Hexagonal Ba3GaPO7 from first principles

This crystal was built from Ba3BPO7 (P63mc) by replacing B by Ga.

VASP relaxed the cell in r2SCAN, with PBE PAW potentials (O, P, Ga_d, Ba_sv_GW), a 520 eV cutoff, Gaussian smearing of 0.02 eV. That geometry also served for the hybrid HSE06@PBE (GPAW). A copy was also relaxed with PBE (Quantum ESPRESSO).

Computing times, on virtual CPUs of a shared server
Method | k-points | One run
r2SCAN (VASP) | 4×4×2 | not given
PBE (Quantum ESPRESSO) | 4×4×2 | 4.6 min on 8 CPUs
HSE06@PBE (GPAW) | 2×2×1 | not given
One run is the wall time to compute the 24-atom cell from scratch, at fixed geometry with those k-points, plus any analysis of its bands, orbitals and charges, which differs between methods.

A machine-learned potential finds that this structure, once disturbed, distorts and gains at least 27 meV per atom. The formation energy's elemental references include orthorhombic P. In PBE, the valence edge lies off the points of symmetry and was only roughly located, which at times puts the hole mass 10% or more off.

data_Ba3GaPO7
_symmetry_space_group_name_H-M 'P63mc'
_symmetry_Int_Tables_number 186
_cell_length_a 5.9
_cell_length_b 5.9
_cell_length_c 14.291
_cell_angle_alpha 90
_cell_angle_beta 90
_cell_angle_gamma 120
loop_
_atom_site_label
_atom_site_fract_x
_atom_site_fract_y
_atom_site_fract_z
Ga1 0.6667 0.3333 0.2314
O1 0.0118 0.5059 0.2397
O2 0 0 0.3919
O3 0.2843 0.1422 0.0366
P1 0 0 0.499
Ba1 0 0 0.2197
Ba2 0.3333 0.6667 0.3852
Ba3 0.3333 0.6667 0.0972

Ga has 3 O at 1.77 Å; P has 4 O at 1.53 to 1.55 Å.

Band gap (eV): r2SCAN gives 3.68, HSE06@PBE gives 4.89, PBE gives 3.32
Formation energy (eV/atom): r2SCAN gives −2.841, PBE gives −2.558
Volume per atom (Å³): r2SCAN gives 17.95, PBE gives 18.63
Harmonic-mean electron mass (m_e): r2SCAN gives 0.545, PBE gives 0.496
Harmonic-mean hole mass (m_e): r2SCAN gives 1.51, PBE gives 5.95

In r2SCAN the gap is direct; the valence edge is mainly O p.

At 0 K, the machine-learned potential SevenNet-0 finds it unstable, with imaginary vibration at the zone centre (down to 80i cm⁻¹).